Relaxed structures: InGa3P4

One point defect at a time was put into InGa3P4: P-on-Ga antisite (site 1 of 2); In vacancy. The perfect cell has 32 atoms. Its lattice was held, and the atoms relaxed.

InGa3P4 (I-42m), relaxed in optPBE-vdW (VASP):
{"group": "I-42m", "cell": {"a": 5.641, "c": 11.257}, "sites": [["Ga", "2b", 0, 0, 0.5], ["Ga", "4d", 0, 0.5, 0.25], ["In", "2a", 0, 0, 0], ["P", "8i", 0.2368, 0.2368, 0.6301]]}

A neutral P-on-Ga antisite (site 1 of 2) in InGa3P4 (I-42m), 32-atom cell, spin-polarized, relaxed in r2SCAN (VASP):
{"group": "I-4", "cell": {"a": 7.87, "c": 22.212}, "sites": [["Ga", "2b", 0, 0, 0.5], ["Ga", "2c", 0, 0.5, 0.25], ["Ga", "2d", 0, 0.5, 0.75], ["Ga", "4e", 0, 0, 0.2502], ["Ga", "4f", 0, 0.5, 0.5011], ["Ga", "8g", 0.2497, 0.7498, 0.3751], ["In", "8g", 0.2492, 0.7505, 0.1243], ["P", "2a", 0, 0, 0], ["P", "8g", 0.0125, 0.7492, 0.3101], ["P", "8g", 0.0132, 0.7505, 0.8101], ["P", "8g", 0.0137, 0.2494, 0.5601], ["P", "8g", 0.0141, 0.2532, 0.0584]]}

A neutral P-on-Ga antisite (site 1 of 2) in InGa3P4 (I-42m), 32-atom cell, spin-polarized, relaxed in PBEsol (VASP):
{"group": "I-4", "cell": {"a": 7.848, "c": 22.158}, "sites": [["Ga", "2b", 0, 0, 0.5], ["Ga", "2c", 0, 0.5, 0.25], ["Ga", "2d", 0, 0.5, 0.75], ["Ga", "4e", 0, 0, 0.2504], ["Ga", "4f", 0, 0.5, 0.5013], ["Ga", "8g", 0.2496, 0.2501, 0.1248], ["In", "8g", 0.249, 0.7508, 0.1242], ["P", "2a", 0, 0, 0], ["P", "8g", 0.0124, 0.7488, 0.3103], ["P", "8g", 0.0132, 0.7506, 0.8101], ["P", "8g", 0.0136, 0.2492, 0.5601], ["P", "8g", 0.0139, 0.2519, 0.058]]}

A neutral P-on-Ga antisite (site 1 of 2) in InGa3P4 (I-42m), 32-atom cell, spin-polarized, relaxed in optPBE-vdW (VASP):
{"group": "I-4", "cell": {"a": 7.978, "c": 22.515}, "sites": [["Ga", "2b", 0, 0, 0.5], ["Ga", "2c", 0, 0.5, 0.25], ["Ga", "2d", 0, 0.5, 0.75], ["Ga", "4e", 0, 0, 0.2501], ["Ga", "4f", 0, 0.5, 0.501], ["Ga", "8g", 0.2495, 0.7501, 0.375], ["In", "8g", 0.2495, 0.7504, 0.1245], ["P", "2a", 0, 0, 0], ["P", "8g", 0.0124, 0.7495, 0.31], ["P", "8g", 0.0131, 0.7504, 0.8102], ["P", "8g", 0.0134, 0.2494, 0.5601], ["P", "8g", 0.0138, 0.2534, 0.0589]]}

A neutral In vacancy in InGa3P4 (I-42m), 32-atom cell, spin-polarized, relaxed in r2SCAN (VASP):
{"group": "I-4m2", "cell": {"a": 7.87, "c": 22.212}, "sites": [["Ga", "4e", 0, 0, 0.25], ["Ga", "4f", 0, 0.5, 0.5039], ["Ga", "16j", 0.2452, 0.2503, 0.1237], ["In", "2b", 0, 0, 0.5], ["In", "2c", 0, 0.5, 0.25], ["In", "2d", 0, 0.5, 0.75], ["P", "8i", 0, 0.236, 0.8156], ["P", "8i", 0, 0.2375, 0.3152], ["P", "8i", 0, 0.2608, 0.5664], ["P", "8i", 0, 0.2666, 0.0625]]}

A neutral In vacancy in InGa3P4 (I-42m), 32-atom cell, spin-polarized, relaxed in PBEsol (VASP) (doubtful):
{"group": "I-4m2", "cell": {"a": 7.848, "c": 22.158}, "sites": [["Ga", "4e", 0, 0, 0.2518], ["Ga", "4f", 0, 0.5, 0.5021], ["Ga", "16j", 0.2427, 0.2476, 0.1224], ["In", "2b", 0, 0, 0.5], ["In", "2c", 0, 0.5, 0.25], ["In", "2d", 0, 0.5, 0.75], ["P", "8i", 0, 0.2352, 0.8151], ["P", "8i", 0, 0.2401, 0.3169], ["P", "8i", 0, 0.2538, 0.0588], ["P", "8i", 0, 0.2622, 0.5661]]}

A neutral In vacancy in InGa3P4 (I-42m), 32-atom cell, spin-polarized, relaxed in optPBE-vdW (VASP):
{"group": "I-4m2", "cell": {"a": 7.978, "c": 22.515}, "sites": [["Ga", "4e", 0, 0, 0.2515], ["Ga", "4f", 0, 0.5, 0.5022], ["Ga", "16j", 0.2433, 0.2478, 0.1226], ["In", "2b", 0, 0, 0.5], ["In", "2c", 0, 0.5, 0.25], ["In", "2d", 0, 0.5, 0.75], ["P", "8i", 0, 0.2355, 0.815], ["P", "8i", 0, 0.2398, 0.3166], ["P", "8i", 0, 0.2554, 0.0593], ["P", "8i", 0, 0.2621, 0.566]]}
